Relaxed structures: W

In pure W, one W atom in 32 (14-fold site) was replaced by Y, La or Er. All runs used one cell of 32 atoms, in which the atoms and the lattice relaxed.

W (Pm-3n), relaxed in HSEsol:
{"group": "Pm-3n", "cell": {"a": 5.014}, "sites": [["W", "2a", 0, 0, 0], ["W", "6d", 0, 0.25, 0.5]]}

Y substituting for W (14-fold site) in W (Pm-3n), 1 in 32, relaxed in r2SCAN:
{"group": "I-4m2", "cell": {"a": 10.156, "c": 10.157}, "sites": [["W", "2b", 0, 0, 0.5], ["W", "2c", 0, 0.5, 0.25], ["W", "2d", 0, 0.5, 0.75], ["W", "4e", 0, 0, 0.2571], ["W", "4f", 0, 0.5, 0.0009], ["W", "8i", 0, 0.2504, 0.3744], ["W", "8i", 0, 0.2556, 0.8724], ["W", "16j", 0.1249, 0.2497, 0.6243], ["W", "16j", 0.1256, 0.2534, 0.1244], ["Y", "2a", 0, 0, 0]]}

Y substituting for W (14-fold site) in W (Pm-3n), 1 in 32, relaxed in PBEsol:
{"group": "I-4m2", "cell": {"a": 10.112, "c": 10.106}, "sites": [["W", "2a", 0, 0, 0], ["W", "2b", 0, 0, 0.5], ["W", "2c", 0, 0.5, 0.25], ["W", "4e", 0, 0, 0.2509], ["W", "4f", 0, 0.5, 0.0062], ["W", "8i", 0, 0.2445, 0.8775], ["W", "8i", 0, 0.2496, 0.3756], ["W", "16j", 0.1249, 0.2506, 0.1256], ["W", "16j", 0.1256, 0.2467, 0.6256], ["Y", "2d", 0, 0.5, 0.75]]}

Y substituting for W (14-fold site) in W (Pm-3n), 1 in 32, relaxed in HSE06:
{"group": "I-4m2", "cell": {"a": 10.134, "c": 10.137}, "sites": [["W", "2b", 0, 0, 0.5], ["W", "2c", 0, 0.5, 0.25], ["W", "2d", 0, 0.5, 0.75], ["W", "4e", 0, 0, 0.2572], ["W", "4f", 0, 0.5, 0.001], ["W", "8i", 0, 0.2504, 0.3744], ["W", "8i", 0, 0.2555, 0.8725], ["W", "16j", 0.1249, 0.2498, 0.6243], ["W", "16j", 0.1256, 0.2533, 0.1244], ["Y", "2a", 0, 0, 0]]}

Y substituting for W (14-fold site) in W (Pm-3n), 1 in 32, relaxed in HSEsol:
{"group": "I-4m2", "cell": {"a": 10.078, "c": 10.076}, "sites": [["W", "2a", 0, 0, 0], ["W", "2b", 0, 0, 0.5], ["W", "2c", 0, 0.5, 0.25], ["W", "4e", 0, 0, 0.2509], ["W", "4f", 0, 0.5, 0.0067], ["W", "8i", 0, 0.2445, 0.8775], ["W", "8i", 0, 0.2496, 0.3756], ["W", "16j", 0.1249, 0.2503, 0.1257], ["W", "16j", 0.1256, 0.2467, 0.6257], ["Y", "2d", 0, 0.5, 0.75]]}

La substituting for W (14-fold site) in W (Pm-3n), 1 in 32, relaxed in r2SCAN:
{"group": "I-4m2", "cell": {"a": 10.182, "c": 10.159}, "sites": [["La", "2d", 0, 0.5, 0.75], ["W", "2a", 0, 0, 0], ["W", "2b", 0, 0, 0.5], ["W", "2c", 0, 0.5, 0.25], ["W", "4e", 0, 0, 0.2498], ["W", "4f", 0, 0.5, 0.0066], ["W", "8i", 0, 0.2435, 0.8769], ["W", "8i", 0, 0.2498, 0.3752], ["W", "16j", 0.1248, 0.2507, 0.1256], ["W", "16j", 0.1262, 0.2429, 0.625]]}

La substituting for W (14-fold site) in W (Pm-3n), 1 in 32, relaxed in PBEsol:
{"group": "I-4m2", "cell": {"a": 10.13, "c": 10.115}, "sites": [["La", "2d", 0, 0.5, 0.75], ["W", "2a", 0, 0, 0], ["W", "2b", 0, 0, 0.5], ["W", "2c", 0, 0.5, 0.25], ["W", "4e", 0, 0, 0.25], ["W", "4f", 0, 0.5, 0.0062], ["W", "8i", 0, 0.244, 0.8768], ["W", "8i", 0, 0.2498, 0.3752], ["W", "16j", 0.1248, 0.2509, 0.1254], ["W", "16j", 0.1263, 0.2431, 0.6249]]}

La substituting for W (14-fold site) in W (Pm-3n), 1 in 32, relaxed in HSE06:
{"group": "I-4m2", "cell": {"a": 10.165, "c": 10.139}, "sites": [["La", "2d", 0, 0.5, 0.75], ["W", "2a", 0, 0, 0], ["W", "2b", 0, 0, 0.5], ["W", "2c", 0, 0.5, 0.25], ["W", "4e", 0, 0, 0.2496], ["W", "4f", 0, 0.5, 0.0067], ["W", "8i", 0, 0.2431, 0.8768], ["W", "8i", 0, 0.2499, 0.3752], ["W", "16j", 0.1249, 0.2505, 0.1256], ["W", "16j", 0.1261, 0.243, 0.6251]]}

La substituting for W (14-fold site) in W (Pm-3n), 1 in 32, relaxed in HSEsol:
{"group": "I-4m2", "cell": {"a": 10.106, "c": 10.082}, "sites": [["La", "2d", 0, 0.5, 0.75], ["W", "2a", 0, 0, 0], ["W", "2b", 0, 0, 0.5], ["W", "2c", 0, 0.5, 0.25], ["W", "4e", 0, 0, 0.2496], ["W", "4f", 0, 0.5, 0.0065], ["W", "8i", 0, 0.2435, 0.8768], ["W", "8i", 0, 0.2499, 0.3751], ["W", "16j", 0.1249, 0.2506, 0.1256], ["W", "16j", 0.1261, 0.2431, 0.6251]]}
